Relaxed structures: YScZr6Cu4

The Y and Sc atoms of YScZr6Cu4 were arranged in different patterns on the sites that they share. All patterns used one cell of 24 atoms with 4 of these sites, and the atoms and the lattice relaxed.

YScZr6Cu4 (Amm2), relaxed in r2SCAN:
{"group": "Amm2", "cell": {"a": 3.235, "b": 6.466, "c": 22.782}, "sites": [["Cu", "2a", 0, 0, 0.3232], ["Cu", "2a", 0, 0, 0.8231], ["Cu", "4e", 0.5, 0.2277, 0.5828], ["Sc", "2a", 0, 0, 0.5001], ["Y", "2a", 0, 0, 0.0023], ["Zr", "2a", 0, 0, 0.1546], ["Zr", "2a", 0, 0, 0.6569], ["Zr", "4e", 0.5, 0.2479, 0.3983], ["Zr", "4e", 0.5, 0.2483, 0.2484]]}

YScZr6Cu4 (Amm2), relaxed in PBEsol (doubtful: it relaxed to a cell whose proportions differ from the given one's by over 8%):
{"group": "Amm2", "cell": {"a": 3.201, "b": 6.401, "c": 22.47}, "sites": [["Cu", "2a", 0, 0, 0.324], ["Cu", "2a", 0, 0, 0.8232], ["Cu", "4e", 0.5, 0.2269, 0.5821], ["Sc", "2a", 0, 0, 0.4992], ["Y", "2a", 0, 0, 0.002], ["Zr", "2a", 0, 0, 0.1542], ["Zr", "2a", 0, 0, 0.6571], ["Zr", "4e", 0.5, 0.2477, 0.2488], ["Zr", "4e", 0.5, 0.2481, 0.3988]]}

YScZr6Cu4 (Pmm2), relaxed in r2SCAN:
{"group": "Pmm2", "cell": {"a": 3.236, "b": 6.472, "c": 11.373}, "sites": [["Cu", "1a", 0, 0, 0.3472], ["Cu", "1b", 0, 0.5, 0.3601], ["Cu", "2h", 0.5, 0.273, 0.8341], ["Sc", "1b", 0, 0.5, 0.9982], ["Y", "1a", 0, 0, 0.9972], ["Zr", "1a", 0, 0, 0.6924], ["Zr", "1b", 0, 0.5, 0.6847], ["Zr", "2h", 0.5, 0.2454, 0.5032], ["Zr", "2h", 0.5, 0.2554, 0.2036]]}

YScZr6Cu4 (Pmm2), relaxed in PBEsol (doubtful: it relaxed to a cell whose proportions differ from the given one's by over 8%):
{"group": "Pmm2", "cell": {"a": 3.202, "b": 6.406, "c": 11.218}, "sites": [["Cu", "1a", 0, 0, 0.3464], ["Cu", "1b", 0, 0.5, 0.3591], ["Cu", "2h", 0.5, 0.2729, 0.8354], ["Sc", "1b", 0, 0.5, 0.9998], ["Y", "1a", 0, 0, 0.9979], ["Zr", "1a", 0, 0, 0.693], ["Zr", "1b", 0, 0.5, 0.6846], ["Zr", "2h", 0.5, 0.2451, 0.5025], ["Zr", "2h", 0.5, 0.2558, 0.2025]]}
